Relaxed structures: BiAsSe

In BiAsSe, one As atom in 8 was replaced by Sn or Te. All runs used one cell of 24 atoms, in which the atoms and the lattice relaxed.

Sn substituting for As in BiAsSe (Pnma), 1 in 8, relaxed in r2SCAN:
24
Lattice="0 -7.8381 0 8.1671 0 -0.0881 -0.1132 3.919 10.3731" pbc="T T T"
As 3.256 -4.976 0.134
As 3.256 -0.902 0.134
Se 0.664 -6.858 1.581
Se 0.738 -2.939 1.607
Bi 7.019 -4.881 2.139
Bi 7.019 -0.998 2.139
Bi 2.943 -4.916 2.932
Bi 2.943 -0.963 2.932
Se 4.819 0.98 3.543
Se 4.77 -2.939 3.598
As 7.323 -4.893 4.984
As 7.323 -0.986 4.984
As 0.736 -2.939 5.315
As 0.732 0.98 5.304
Se 3.251 -4.908 6.705
Se 3.251 -0.971 6.705
Bi 5.16 0.98 7.188
Bi 5.059 -2.939 7.395
Bi 1.045 0.98 8.129
Bi 1.037 -2.939 8.166
Se 7.352 -0.984 8.67
Se 7.352 2.944 8.67
As 4.699 -2.939 10.229
Sn 4.898 0.98 10.236

Sn substituting for As in BiAsSe (Pnma), 1 in 8, relaxed in PBEsol:
24
Lattice="0 -7.8114 0 7.7906 0 -0.054 -0.0688 3.9057 9.994" pbc="T T T"
As 3.043 -4.965 0.133
As 3.043 -0.893 0.133
Se 0.725 -6.835 1.455
Se 0.774 -2.929 1.472
Bi 6.598 -4.874 1.987
Bi 6.598 -0.984 1.987
Bi 2.688 -4.888 2.952
Bi 2.688 -0.971 2.952
Se 4.632 -2.929 3.534
Se 4.655 0.976 3.472
As 6.982 -4.875 4.83
As 6.982 -0.983 4.83
As 0.774 0.976 5.128
As 0.778 -2.929 5.152
Se 3.067 -4.888 6.421
Se 3.067 -0.971 6.421
Bi 5.063 0.976 6.792
Bi 4.988 -2.929 7.03
Bi 1.127 -2.929 8.031
Bi 1.152 0.976 7.959
Se 6.968 -0.973 8.449
Se 6.968 2.926 8.449
Sn 4.732 0.976 9.848
As 4.57 -2.929 9.862

Te substituting for As in BiAsSe (Pnma), 1 in 8, relaxed in r2SCAN:
24
Lattice="0 -7.7606 0 8.4507 0 0.0227 0.0304 3.8803 10.2298" pbc="T T T"
As 3.335 -4.958 0.204
As 3.335 -0.862 0.204
Se 0.909 -6.791 1.598
Se 0.873 -2.91 1.587
Bi 7.458 -4.853 2.206
Bi 7.458 -0.968 2.206
Bi 3.175 -4.836 3.045
Bi 3.175 -0.984 3.045
Se 5.096 -2.91 3.529
Se 5.067 0.97 3.609
As 7.69 -4.86 5.016
As 7.69 -0.961 5.016
As 0.816 -2.91 5.287
As 0.842 0.97 5.262
Se 3.408 -4.831 6.679
Se 3.408 -0.99 6.679
Bi 5.295 0.97 6.861
Bi 5.298 -2.91 7.318
Bi 1.029 -2.91 8.117
Bi 1.053 0.97 8.074
Se 7.62 -0.968 8.668
Se 7.62 2.908 8.668
Te 5.087 0.97 10.005
As 5.034 -2.91 10.147

Te substituting for As in BiAsSe (Pnma), 1 in 8, relaxed in PBEsol:
24
Lattice="0 -7.7707 0 7.9676 0 0.0111 0.0155 3.8854 9.9363" pbc="T T T"
As 3.068 -4.967 0.201
As 3.068 -0.861 0.201
Se 0.89 -6.799 1.498
Se 0.846 -2.914 1.466
Bi 6.88 -4.859 2.031
Bi 6.88 -0.969 2.031
Bi 2.845 -4.825 3.053
Bi 2.845 -1.003 3.053
Se 4.853 -2.914 3.509
Se 4.807 0.971 3.509
As 7.21 -4.861 4.849
As 7.21 -0.967 4.849
As 0.829 -2.914 5.15
As 0.847 0.971 5.097
Se 3.167 -4.848 6.433
Se 3.167 -0.98 6.433
Bi 5.158 0.971 6.571
Bi 5.113 -2.914 7.034
Bi 1.146 0.971 7.911
Bi 1.104 -2.914 7.994
Se 7.146 -0.964 8.455
Se 7.146 2.906 8.455
Te 4.806 0.971 9.719
As 4.767 -2.914 9.865
